Relaxed structures: SrHfO3

Biaxial strain was applied to SrHfO3 in the (110) plane. Positive strain is tensile. The atoms and the rest of the lattice relaxed, so that the only stress is the imposed one.

SrHfO3 (I4/mcm), -1.5% biaxial strain in the (110) plane, relaxed in r2SCAN (our DFT code):
{"group": "Fmmm", "cell": {"a": 8.0, "b": 8.17, "c": 8.189}, "sites": [["Hf", "8d", 0.25, 0, 0.25], ["O", "8f", 0.25, 0.25, 0.25], ["O", "8g", 0.1964, 0, 0.5], ["O", "8i", 0, 0, 0.1938], ["Sr", "8h", 0, 0.2488, 0]]}

SrHfO3 (I4/mcm), -1.5% biaxial strain in the (110) plane, relaxed in PBEsol (our DFT code):
{"group": "Fmmm", "cell": {"a": 7.96, "b": 8.147, "c": 8.148}, "sites": [["Hf", "8d", 0.25, 0, 0.25], ["O", "8f", 0.25, 0.25, 0.25], ["O", "8g", 0.1933, 0, 0.5], ["O", "8i", 0, 0, 0.1904], ["Sr", "8h", 0, 0.2488, 0]]}

SrHfO3 (I4/mcm), -1.5% biaxial strain in the (110) plane, relaxed in optB88-vdW (CP2K):
{"group": "Fmmm", "cell": {"a": 8.014, "b": 8.163, "c": 8.206}, "sites": [["Hf", "8d", 0.25, 0, 0.25], ["O", "8f", 0.25, 0.25, 0.25], ["O", "8g", 0.2013, 0, 0.5], ["O", "8i", 0, 0, 0.1988], ["Sr", "8h", 0, 0.2488, 0]]}

SrHfO3 (I4/mcm), -0.75% biaxial strain in the (110) plane, relaxed in r2SCAN (our DFT code):
{"group": "Fmmm", "cell": {"a": 8.06, "b": 8.154, "c": 8.232}, "sites": [["Hf", "8e", 0.25, 0.25, 0], ["O", "8f", 0.25, 0.25, 0.25], ["O", "8g", 0.1961, 0, 0], ["O", "8h", 0, 0.1949, 0.5], ["Sr", "8i", 0, 0, 0.2506]]}

SrHfO3 (I4/mcm), -0.75% biaxial strain in the (110) plane, relaxed in PBEsol (our DFT code):
{"group": "Fmmm", "cell": {"a": 8.021, "b": 8.113, "c": 8.209}, "sites": [["Hf", "8e", 0.25, 0.25, 0], ["O", "8f", 0.25, 0.25, 0.25], ["O", "8g", 0.1929, 0, 0], ["O", "8h", 0, 0.1915, 0.5], ["Sr", "8i", 0, 0, 0.2506]]}

SrHfO3 (I4/mcm), -0.75% biaxial strain in the (110) plane, relaxed in optB88-vdW (CP2K):
{"group": "Fmmm", "cell": {"a": 8.075, "b": 8.17, "c": 8.225}, "sites": [["Hf", "8e", 0.25, 0.25, 0], ["O", "8f", 0.25, 0.25, 0.25], ["O", "8g", 0.2008, 0, 0], ["O", "8h", 0, 0.1997, 0.5], ["Sr", "8i", 0, 0, 0.2506]]}

SrHfO3 (I4/mcm), +0.75% biaxial strain in the (110) plane, relaxed in r2SCAN (our DFT code):
{"group": "Fmmm", "cell": {"a": 8.091, "b": 8.182, "c": 8.356}, "sites": [["Hf", "8e", 0.25, 0.25, 0], ["O", "8f", 0.25, 0.25, 0.25], ["O", "8g", 0.1968, 0, 0.5], ["O", "8h", 0, 0.1956, 0], ["Sr", "8i", 0, 0, 0.2494]]}

SrHfO3 (I4/mcm), +0.75% biaxial strain in the (110) plane, relaxed in PBEsol (our DFT code):
{"group": "Fmmm", "cell": {"a": 8.051, "b": 8.142, "c": 8.333}, "sites": [["Hf", "8e", 0.25, 0.25, 0], ["O", "8f", 0.25, 0.25, 0.25], ["O", "8g", 0.1936, 0, 0.5], ["O", "8h", 0, 0.1923, 0], ["Sr", "8i", 0, 0, 0.2494]]}

SrHfO3 (I4/mcm), +0.75% biaxial strain in the (110) plane, relaxed in optB88-vdW (CP2K):
{"group": "Fmmm", "cell": {"a": 8.104, "b": 8.197, "c": 8.349}, "sites": [["Hf", "8e", 0.25, 0.25, 0], ["O", "8f", 0.25, 0.25, 0.25], ["O", "8g", 0.2011, 0, 0.5], ["O", "8h", 0, 0.2, 0], ["Sr", "8i", 0, 0, 0.2494]]}

SrHfO3 (I4/mcm), +1.5% biaxial strain in the (110) plane, relaxed in r2SCAN (our DFT code):
{"group": "Fmmm", "cell": {"a": 8.062, "b": 8.243, "c": 8.419}, "sites": [["Hf", "8e", 0.25, 0.25, 0], ["O", "8f", 0.25, 0.25, 0.25], ["O", "8g", 0.1976, 0, 0.5], ["O", "8h", 0, 0.1954, 0], ["Sr", "8i", 0, 0, 0.2487]]}

SrHfO3 (I4/mcm), +1.5% biaxial strain in the (110) plane, relaxed in PBEsol (our DFT code):
{"group": "Fmmm", "cell": {"a": 8.022, "b": 8.202, "c": 8.395}, "sites": [["Hf", "8e", 0.25, 0.25, 0], ["O", "8f", 0.25, 0.25, 0.25], ["O", "8g", 0.1945, 0, 0.5], ["O", "8h", 0, 0.192, 0], ["Sr", "8i", 0, 0, 0.2488]]}

SrHfO3 (I4/mcm), +1.5% biaxial strain in the (110) plane, relaxed in optB88-vdW (CP2K):
{"group": "Fmmm", "cell": {"a": 8.074, "b": 8.258, "c": 8.412}, "sites": [["Hf", "8e", 0.25, 0.25, 0], ["O", "8f", 0.25, 0.25, 0.25], ["O", "8g", 0.2017, 0, 0.5], ["O", "8h", 0, 0.1997, 0], ["Sr", "8i", 0, 0, 0.2489]]}

SrHfO3 (I4/mcm), +1.5% biaxial strain in the (110) plane, other dimensions held, relaxed in r2SCAN (our DFT code):
{"group": "Fmmm", "cell": {"a": 8.121, "b": 8.243, "c": 8.419}, "sites": [["Hf", "8e", 0.25, 0.25, 0], ["O", "8f", 0.25, 0.25, 0.25], ["O", "8g", 0.1986, 0, 0.5], ["O", "8h", 0, 0.1972, 0], ["Sr", "8i", 0, 0, 0.2491]]}

SrHfO3 (I4/mcm), +1.5% biaxial strain in the (110) plane, other dimensions held, relaxed in PBEsol (our DFT code):
{"group": "Fmmm", "cell": {"a": 8.081, "b": 8.202, "c": 8.395}, "sites": [["Hf", "8e", 0.25, 0.25, 0], ["O", "8f", 0.25, 0.25, 0.25], ["O", "8g", 0.1954, 0, 0.5], ["O", "8h", 0, 0.1938, 0], ["Sr", "8i", 0, 0, 0.2492]]}

SrHfO3 (I4/mcm), +1.5% biaxial strain in the (110) plane, other dimensions held, relaxed in optB88-vdW (CP2K):
{"group": "Fmmm", "cell": {"a": 8.136, "b": 8.258, "c": 8.412}, "sites": [["Hf", "8e", 0.25, 0.25, 0], ["O", "8f", 0.25, 0.25, 0.25], ["O", "8g", 0.2026, 0, 0.5], ["O", "8h", 0, 0.2014, 0], ["Sr", "8i", 0, 0, 0.2492]]}
